Crystal record: BaFeP (P4/nmm)

The starting structure is a calculated one from the Alexandria database (agm001061736).

Structure relaxed by r2SCAN in our DFT code. Also run on that structure: the hybrid HSE06 (our DFT code). Relaxed separately: PBEsol (our DFT code) and the machine-learned potential PET-OMat-S.

Computing times, on virtual CPUs of a shared AMD EPYC server
Method | k-points | One run
r2SCAN (our DFT code) | 9×9×4 | 44 s on 1 CPU
r2SCAN (VASP) | 9×9×4 | not given
PBEsol (our DFT code) | 9×9×4 | 33 s on 1 CPU
r2SCAN+SOC (VASP) | 9×9×4 | not given
TM (VASP) | 9×9×4 | not given
r2SCAN (our DFT code, second run) | 9×9×4 | 30 s on 1 CPU
HSE06 (our DFT code) | 9×9×4 | 1.7 min on 6 CPUs
PET-OMat-S | n/a | under 1 s on 1 CPU
PBEsol+DMFT (w2dynamics) | 10×10×4 | not given
One run is the wall time to compute the 6-atom cell from scratch, at fixed geometry with those k-points, plus any analysis of its bands, orbitals and charges, which differs between methods. DMFT's k-points and times are for primitive cells, which can have fewer atoms, and one run covers its bands and all the iterations of its loop.

The properties listed below are for a state with no moment on Fe. The formation energy's elemental references include orthorhombic P. HSE06 tends to make a metal's bands too wide and its moments too large, so a GGA is often nearer to measurement. The density of states is a broadened average over interpolated bands, and can be 20% or more from the value at the Fermi level itself.

The crystal is tetragonal (P4/nmm). Its primitive cell in extended XYZ format, in Å:
6
Lattice="3.8354 0 0 0 3.8354 0 0 0 10.1005" pbc="T T T"
P 1.918 0 9.015
P 0 1.918 1.086
Fe 0 0 0
Fe 1.918 1.918 0
Ba 1.918 0 2.854
Ba 0 1.918 7.247

Property | Method and value
Formation energy (eV/atom) | r2SCAN gives −0.674, PBEsol gives −0.850, PET-OMat-S gives −0.745
Volume per atom (Å³) | r2SCAN gives 24.76, PBEsol gives 23.69, PET-OMat-S gives 25.15
Bulk modulus (GPa) | PBEsol gives 38
Density of states at E_F (states/eV per atom) | r2SCAN gives 0.71, HSE06 gives 0.51, PBEsol gives 0.81
Shear modulus (GPa) | PBEsol gives 18
Highest phonon at Γ (cm⁻¹) | PBEsol gives 411, PET-OMat-S gives 384

It has no band gap in r2SCAN. It has none in HSE06 either. Dynamical mean-field theory (PBEsol+DMFT in w2dynamics; U = 6.6 eV and J = 0.82 eV on Fe d; a static U of 2 eV on P p) describes the paramagnet at 600 K. Such results depend on U and J, and some true Mott insulators stay metals. The paramagnet is a Fermi liquid. It has a mass enhancement of 1.2 and no large unscreened d moment.

At 0 K, PBEsol finds no imaginary vibration at the zone centre, though PET-OMat-S finds almost no stiffness against one strain.